Relaxed structures: YC

One point defect at a time was put into YC: Y vacancy (5-fold site); H interstitial. The perfect cell has 24 atoms. Its lattice was held, and the atoms relaxed.

YC (C2/m), relaxed in r2SCAN:
{"group": "C2/m", "cell": {"a": 12.398, "b": 3.523, "c": 8.912, "beta": 131.33}, "sites": [["C", "4i", 0.075, 0.5, 0.5987], ["C", "4i", 0.12, 0.5, 0.7945], ["Y", "4i", 0.06, 0, 0.367], ["Y", "4i", 0.2039, 0.5, 0.1149]]}

YC (C2/m), relaxed in PBEsol:
{"group": "C2/m", "cell": {"a": 12.173, "b": 3.487, "c": 8.793, "beta": 131.05}, "sites": [["C", "4i", 0.0759, 0.5, 0.5993], ["C", "4i", 0.1202, 0.5, 0.7965], ["Y", "4i", 0.0604, 0, 0.3672], ["Y", "4i", 0.2046, 0.5, 0.1172]]}

YC (C2/m), relaxed in r2SCAN+rVV10:
{"group": "C2/m", "cell": {"a": 12.35, "b": 3.511, "c": 8.867, "beta": 131.17}, "sites": [["C", "4i", 0.0753, 0.5, 0.5987], ["C", "4i", 0.1202, 0.5, 0.7951], ["Y", "4i", 0.06, 0, 0.3662], ["Y", "4i", 0.2039, 0.5, 0.1158]]}

A neutral Y vacancy (5-fold site) in YC (C2/m), 24-atom cell, relaxed in r2SCAN:
23
Lattice="6.1992 -5.284 -0.0061 -6.1992 -5.284 0.0061 -0.3198 -5.284 -6.6915" pbc="T T T"
Y 1.565 -10.597 -5.953
Y -4.634 -8.778 -5.946
Y 1.595 -7.045 -5.869
C -2.972 -10.561 -5.325
C 3.227 -8.813 -5.331
C -3.095 -7.045 -5.263
Y -1.745 -8.755 -4.266
Y -1.745 -5.335 -4.266
Y -1.735 -12.329 -4.103
C -3.597 -10.549 -4.025
C 2.602 -8.826 -4.031
C -3.652 -7.045 -3.944
C 3.263 -8.935 -2.704
C 3.263 -5.156 -2.704
C -2.923 -7.045 -2.639
Y 1.359 -10.603 -2.483
Y 1.359 -3.487 -2.483
Y 1.545 -7.045 -2.391
C 2.664 -8.897 -1.424
C 2.664 -5.193 -1.424
C -3.508 -7.045 -1.332
Y -1.847 -8.872 -0.802
Y -1.847 -5.219 -0.802

A neutral Y vacancy (5-fold site) in YC (C2/m), 24-atom cell, relaxed in PBEsol:
23
Lattice="6.0863 -5.2304 -0.004 -6.0863 -5.2304 0.004 -0.3162 -5.2304 -6.6311" pbc="T T T"
Y 1.527 -10.491 -5.876
Y -4.559 -8.687 -5.872
Y 1.549 -6.974 -5.813
C -2.916 -10.456 -5.288
C 3.17 -8.722 -5.292
C -3.009 -6.974 -5.248
Y -1.704 -8.67 -4.222
Y -1.704 -5.277 -4.222
Y -1.707 -12.204 -4.067
C -3.545 -10.435 -3.993
C 2.541 -8.743 -3.997
C -3.581 -6.974 -3.931
C 3.203 -8.835 -2.673
C 3.203 -5.113 -2.673
C -2.856 -6.974 -2.623
Y 1.331 -10.502 -2.468
Y 1.331 -3.446 -2.468
Y 1.505 -6.974 -2.359
C 2.606 -8.806 -1.391
C 2.606 -5.142 -1.391
C -3.444 -6.974 -1.317
Y -1.807 -8.774 -0.804
Y -1.807 -5.174 -0.804

A neutral Y vacancy (5-fold site) in YC (C2/m), 24-atom cell, relaxed in r2SCAN+rVV10:
23
Lattice="6.175 -5.2671 0.0057 -6.175 -5.2671 -0.0057 -0.3313 -5.2671 -6.6745" pbc="T T T"
Y 1.541 -10.562 -5.924
Y -4.634 -8.751 -5.929
Y 1.573 -7.023 -5.847
C -2.968 -10.529 -5.32
C 3.207 -8.784 -5.315
C -3.085 -7.023 -5.266
Y -1.737 -8.729 -4.266
Y -1.737 -5.317 -4.266
Y -1.736 -12.29 -4.085
C -3.596 -10.512 -4.021
C 2.579 -8.801 -4.016
C -3.64 -7.023 -3.947
C 3.245 -8.904 -2.69
C 3.245 -5.141 -2.69
C -2.911 -7.023 -2.643
Y 1.343 -10.572 -2.47
Y 1.343 -3.474 -2.47
Y 1.519 -7.023 -2.377
C 2.647 -8.867 -1.41
C 2.647 -5.179 -1.41
C -3.493 -7.023 -1.335
Y -1.832 -8.845 -0.809
Y -1.832 -5.201 -0.809

A neutral H interstitial in YC (C2/m), 24-atom cell, relaxed in r2SCAN:
25
Lattice="6.1992 -5.284 -0.0061 -6.1992 -5.284 0.0061 -0.3198 -5.284 -6.6915" pbc="T T T"
Y 1.601 -10.579 -5.973
Y -4.598 -8.795 -5.967
Y 1.581 -7.045 -5.993
C -2.949 -10.549 -5.367
C 3.25 -8.825 -5.374
C -2.943 -7.045 -5.39
Y -1.693 -12.329 -4.294
Y -1.605 -8.774 -4.315
H -0.071 -7.045 -4.346
Y -1.605 -5.317 -4.315
C -3.556 -10.536 -4.065
C 2.643 -8.838 -4.071
C -3.515 -7.045 -4.066
C 3.332 -8.775 -2.751
C 3.332 -5.316 -2.751
C -2.803 -7.045 -2.746
Y 1.403 -7.045 -2.579
Y 1.503 -10.584 -2.511
Y 1.503 -3.507 -2.511
C 2.735 -8.803 -1.445
C -3.403 -7.045 -1.433
C 2.735 -5.287 -1.445
Y 4.371 -7.045 -0.889
Y -1.78 -8.82 -0.805
Y -1.78 -5.27 -0.805

A neutral H interstitial in YC (C2/m), 24-atom cell, relaxed in PBEsol:
25
Lattice="6.0863 -5.2304 -0.004 -6.0863 -5.2304 0.004 -0.3162 -5.2304 -6.6311" pbc="T T T"
Y 1.562 -10.47 -5.903
Y -4.524 -8.708 -5.9
Y 1.551 -6.974 -5.916
C -2.891 -6.974 -5.354
C -2.884 -10.442 -5.336
C 3.203 -8.736 -5.34
Y -1.651 -12.204 -4.255
Y -1.577 -8.684 -4.271
H -0.081 -6.974 -4.304
Y -1.577 -5.264 -4.271
C -3.492 -10.435 -4.036
C 2.594 -8.744 -4.04
C -3.466 -6.974 -4.034
C 3.28 -8.696 -2.721
C -2.756 -6.974 -2.718
C 3.28 -5.252 -2.721
Y 1.38 -6.974 -2.557
Y 1.467 -10.475 -2.491
Y 1.467 -3.472 -2.491
C 2.676 -8.713 -1.417
C -3.353 -6.974 -1.407
C 2.676 -5.235 -1.417
Y 4.302 -6.974 -0.883
Y -1.743 -8.732 -0.822
Y -1.743 -5.215 -0.822

A neutral H interstitial in YC (C2/m), 24-atom cell, relaxed in r2SCAN+rVV10:
25
Lattice="6.175 -5.2671 0.0057 -6.175 -5.2671 -0.0057 -0.3313 -5.2671 -6.6745" pbc="T T T"
Y -4.597 -8.766 -5.95
Y 1.56 -7.023 -5.968
Y 1.578 -10.546 -5.945
C -2.945 -10.516 -5.364
C 3.23 -8.797 -5.358
C -2.938 -7.023 -5.386
Y -1.688 -12.29 -4.289
Y -1.6 -8.748 -4.31
H -0.08 -7.023 -4.333
Y -1.6 -5.298 -4.31
C -3.553 -10.501 -4.062
C 2.622 -8.811 -4.056
C -3.509 -7.023 -4.062
C 3.314 -8.747 -2.737
C -2.794 -7.023 -2.744
C 3.314 -5.299 -2.737
Y 1.385 -7.023 -2.565
Y 1.485 -10.551 -2.497
Y 1.485 -3.495 -2.497
C 2.717 -8.775 -1.431
C -3.393 -7.023 -1.431
C 2.717 -5.27 -1.431
Y 4.359 -7.023 -0.887
Y -1.768 -8.794 -0.816
Y -1.768 -5.252 -0.816
